Relaxed structures: Nb6BiSb

Shear strain was applied to Nb6BiSb between [001] and [110]. The strain is the decrease of the right angle between them, in hundredths of a radian. Only the atoms relaxed in the strained cells.

Nb6BiSb (Pm-3), +1.5% shear strain between [001] and [110], relaxed in r2SCAN (VASP):
{"group": "P-1", "cell": {"a": 5.316, "b": 5.316, "c": 5.316, "alpha": 89.39, "beta": 89.39, "gamma": 90.0}, "sites": [["Bi", "1a", 0, 0, 0], ["Nb", "2i", 0.001, 0.4987, 0.2533], ["Nb", "2i", 0.2533, 0, 0.4987], ["Nb", "2i", 0.5, 0.2533, 0.001], ["Sb", "1h", 0.5, 0.5, 0.5]]}

Nb6BiSb (Pm-3), +1.5% shear strain between [001] and [110], relaxed in PBEsol (VASP):
{"group": "P-1", "cell": {"a": 5.271, "b": 5.271, "c": 5.271, "alpha": 89.39, "beta": 89.39, "gamma": 90.0}, "sites": [["Bi", "1a", 0, 0, 0], ["Nb", "2i", 0.001, 0.4988, 0.2527], ["Nb", "2i", 0.2527, 0, 0.4988], ["Nb", "2i", 0.5, 0.2527, 0.001], ["Sb", "1h", 0.5, 0.5, 0.5]]}

Nb6BiSb (Pm-3), +3% shear strain between [001] and [110], relaxed in r2SCAN (VASP):
{"group": "P-1", "cell": {"a": 5.316, "b": 5.316, "c": 5.316, "alpha": 88.78, "beta": 88.78, "gamma": 89.99}, "sites": [["Bi", "1a", 0, 0, 0], ["Nb", "2i", 0.002, 0.4973, 0.2533], ["Nb", "2i", 0.2533, 0.9999, 0.4974], ["Nb", "2i", 0.4999, 0.2533, 0.002], ["Sb", "1h", 0.5, 0.5, 0.5]]}

Nb6BiSb (Pm-3), +3% shear strain between [001] and [110], relaxed in PBEsol (VASP):
{"group": "P-1", "cell": {"a": 5.271, "b": 5.271, "c": 5.271, "alpha": 88.78, "beta": 88.78, "gamma": 89.99}, "sites": [["Bi", "1a", 0, 0, 0], ["Nb", "2i", 0.0019, 0.4974, 0.2528], ["Nb", "2i", 0.2528, 0.9999, 0.4974], ["Nb", "2i", 0.4999, 0.2527, 0.0019], ["Sb", "1h", 0.5, 0.5, 0.5]]}

Nb6BiSb (Pm-3), +4.5% shear strain between [001] and [110], relaxed in r2SCAN (VASP):
{"group": "P-1", "cell": {"a": 5.316, "b": 5.316, "c": 5.317, "alpha": 88.18, "beta": 88.18, "gamma": 89.99}, "sites": [["Bi", "1a", 0, 0, 0], ["Nb", "2i", 0.0031, 0.4959, 0.2533], ["Nb", "2i", 0.2534, 0.9998, 0.4961], ["Nb", "2i", 0.4998, 0.2533, 0.0029], ["Sb", "1h", 0.5, 0.5, 0.5]]}

Nb6BiSb (Pm-3), +4.5% shear strain between [001] and [110], relaxed in PBEsol (VASP):
{"group": "P-1", "cell": {"a": 5.271, "b": 5.271, "c": 5.272, "alpha": 88.18, "beta": 88.18, "gamma": 89.99}, "sites": [["Bi", "1a", 0, 0, 0], ["Nb", "2i", 0.0029, 0.4959, 0.2528], ["Nb", "2i", 0.2529, 0.9999, 0.4961], ["Nb", "2i", 0.4998, 0.2527, 0.0027], ["Sb", "1h", 0.5, 0.5, 0.5]]}
